Relaxed structures: Ti3MnO8

In Ti3MnO8, one Ti atom in 6 was replaced by V, Sn or Ta. All runs used one cell of 24 atoms, in which the atoms and the lattice relaxed.

V substituting for Ti in Ti3MnO8 (P63mc), 1 in 6, spin-polarized, relaxed in PBE (VASP):
24
Lattice="5.8949 0.0159 -0.0247 -2.9337 5.1131 0.0247 -0.0367 0.0212 8.8656" pbc="T T T"
O 1.55 0.853 0.938
O 4.358 0.903 0.929
O 0.005 3.417 0.855
O 2.997 3.36 0.938
V -1.456 4.26 1.782
Ti -0.005 1.704 1.872
Ti 1.483 4.281 1.872
O -2.928 5.11 2.803
O -1.257 2.731 3.048
O -0.032 4.852 3.048
O 1.227 2.711 3.07
Mn -0.033 3.438 4.283
O 2.916 1.736 5.268
O -0.033 1.802 5.362
O -1.43 4.245 5.373
O 1.384 4.257 5.362
Ti 4.394 0.882 6.243
Ti 1.449 0.875 6.262
Ti 2.928 3.437 6.262
O -2.956 5.126 7.231
O 2.925 0.292 7.469
O 1.683 2.447 7.485
O 4.171 2.45 7.469
Mn 2.933 1.726 8.692

Sn substituting for Ti in Ti3MnO8 (P63mc), 1 in 6, spin-polarized, relaxed in PBE (VASP):
24
Lattice="6.0417 -0.0523 0.0161 -3.0662 5.2061 -0.0161 0.0244 -0.0141 8.8269" pbc="T T T"
O 0.053 3.405 0.794
O 1.526 0.964 0.886
O 2.903 3.35 0.886
O 4.413 0.888 0.963
Ti -0.045 1.735 1.827
Sn -1.544 4.327 1.782
Ti 1.451 4.325 1.827
O 5.986 -0.02 2.792
O -1.248 2.684 3.09
O 1.234 2.723 3.051
O 0.027 4.893 3.09
Mn 0.021 3.424 4.286
O 3.03 1.687 5.26
O -1.45 4.273 5.339
O 0.016 1.789 5.36
O 1.434 4.245 5.36
Ti 1.547 0.839 6.201
Ti 3.023 3.395 6.201
Ti 4.578 0.793 6.3
O 6.06 -0.063 7.166
O 1.782 2.407 7.427
O 3.027 0.254 7.454
O 4.269 2.406 7.454
Mn 3.005 1.701 8.654

Ta substituting for Ti in Ti3MnO8 (P63mc), 1 in 6, spin-polarized, relaxed in PBE (VASP):
24
Lattice="6.0107 -0.0021 0.0889 -3.0081 5.1599 -0.0163 0.1336 0.0507 9.0674" pbc="T T T"
O 1.537 0.915 0.938
O -0.046 3.423 0.873
O 4.384 0.825 0.96
O 3.014 3.384 0.967
Ti -0.324 1.698 1.875
Ti 1.482 4.086 1.888
Ta -1.513 4.412 1.88
O 2.899 5.139 2.877
O -1.404 2.652 2.965
O 1.22 2.708 3.096
O -0.047 4.868 3.11
Mn 0.104 3.472 4.474
O 3.184 1.795 5.525
O 0.175 1.851 5.543
O -1.284 4.332 5.54
O 1.678 4.376 5.617
Ti 1.702 0.92 6.43
Ti 4.718 0.928 6.528
Ti 3.129 3.537 6.507
O 0.183 0.086 7.395
O 3.142 0.338 7.701
O 1.91 2.501 7.699
O 4.405 2.484 7.767
Mn 3.139 1.757 8.895
